Computed properties of TaNb4Mo (Cmmm)

TaNb4Mo was built from Nb5Mo (Cmmm) by replacing 20% of the Nb by Ta in an ordered pattern.

The DFT code relaxed the cell in r2SCAN, with the DFT code's soft PAW datasets, plane waves to 500 eV, Gaussian smearing of 0.1 eV. A copy was also relaxed with PBEsol and the machine-learned potential MACE-MPA-0.

Computing times, on virtual CPUs of a shared AMD EPYC server
Method | k-points | One run
r2SCAN | 11×8×11 | 82 s on 1 CPU
PBEsol | 11×8×11 | 64 s on 1 CPU
r2SCAN+SOC | 11×8×11 | 94 s on 2 CPUs
MACE-MPA-0 | n/a | under 1 s on 1 CPU
One run is the wall time to compute the 6-atom cell from scratch, at fixed geometry with those k-points, plus any analysis of its bands, orbitals and charges, which differs between methods.

The density of states is a broadened average over interpolated bands, and can be 20% or more from the value at the Fermi level itself.

Property | r2SCAN | PBEsol | MACE-MPA-0
Formation energy (eV/atom) | −0.054 | −0.055 | −0.041
Volume per atom (Å³) | 17.54 | 17.10 | 17.80
Bulk modulus (GPa) | n/a | 199 | 194
Density of states within 0.4 eV of E_F (states/eV per atom) | 1.17 | 1.18 | n/a
Shear modulus (GPa) | n/a | 36 | 31
Debye temperature from elasticity (K) | n/a | 244 | 227

It has no band gap in r2SCAN, and the states at the Fermi level are mainly Nb d.

At 0 K, r2SCAN finds no imaginary vibration at the zone centre. Its r2SCAN energy of mixing from Nb5Mo and Ta5Mo in the Cmmm structure is −7 meV/atom.

The crystal is orthorhombic, Cmmm (No. 65), with a = 3.265 Å, b = 13.912 Å, c = 4.636 Å. Its sites are Ta 2a (0, 0, 0); Nb 4i (0, 0.3321, 0), 4j (0, 0.1606, 1/2); Mo 2c (0, 1/2, 1/2).